Crystal record: Ga5In2As4Sb3 (R3m)

Ga5In2As4Sb3 was built from Ga5Al2As4Sb3 (R3m; itself made from GaAs by substitution) by replacing Al by In.

The geometry is from r2SCAN (our DFT code, 500 eV cutoff) under symmetry constraints. Values from PBEsol (our DFT code), the machine-learned potential SevenNet-l3i5 and SOGGA11 (VASP) follow a separate relaxation.

Computing times, on virtual CPUs of a shared AMD EPYC server
Method | k-points | One run
r2SCAN (our DFT code) | 7×7×7 | 3.7 min on 2 CPUs
r2SCAN (VASP) | 7×7×7 | not given
PBEsol (our DFT code) | 7×7×7 | 2.4 min on 2 CPUs
SOGGA11 (VASP) | 7×7×7 | not given
r2SCAN+D4+SOC (our DFT code) | 7×7×7 | 3 min on 6 CPUs
HSE06 (our DFT code) | 4×4×4 | 82 s on 6 CPUs
HSE12s (our DFT code) | 4×4×4 | 88 s on 6 CPUs
SevenNet-l3i5 | n/a | under 1 s on 1 CPU
One run is the wall time to compute the 14-atom cell from scratch, at fixed geometry with those k-points, plus any analysis of its bands, orbitals and charges, which differs between methods. Semilocal runs correct the energies, forces and stresses of HSE12s (our DFT code) for a coarse k-mesh, and a single run's time leaves them out.

SOGGA11 is a GGA of the Minnesota family, which keeps the gradient expansion to second order and was otherwise fitted to molecules.

Property | r2SCAN | PBEsol | SevenNet-l3i5 | SOGGA11
Formation energy (eV/atom) | −0.293 | −0.156 | −0.199 | −0.074
Volume per atom (Å³) | 27.03 | 26.77 | 27.97 | 27.13
Bulk modulus (GPa) | n/a | n/a | 43 | n/a

It has no band gap in r2SCAN. It has none in HSE12s either.

At 0 K, SevenNet-l3i5 finds no imaginary vibration in a supercell of 56 atoms.

The crystal is trigonal, R3m (No. 160, hexagonal axes), with a = 4.238 Å, c = 72.986 Å. Its sites are In 3a (0, 0, 0.8584), 3a (0, 0, 0.2842); Ga 3a (0, 0, 0.0024), 3a (0, 0, 0.7179), 3a (0, 0, 0.4283), 3a (0, 0, 0.1386), 3a (0, 0, 0.5710); As 3a (0, 0, 0.7516), 3a (0, 0, 0.4621), 3a (0, 0, 0.8944), 3a (0, 0, 0.6047); Sb 3a (0, 0, 0.0386), 3a (0, 0, 0.1750), 3a (0, 0, 0.3229).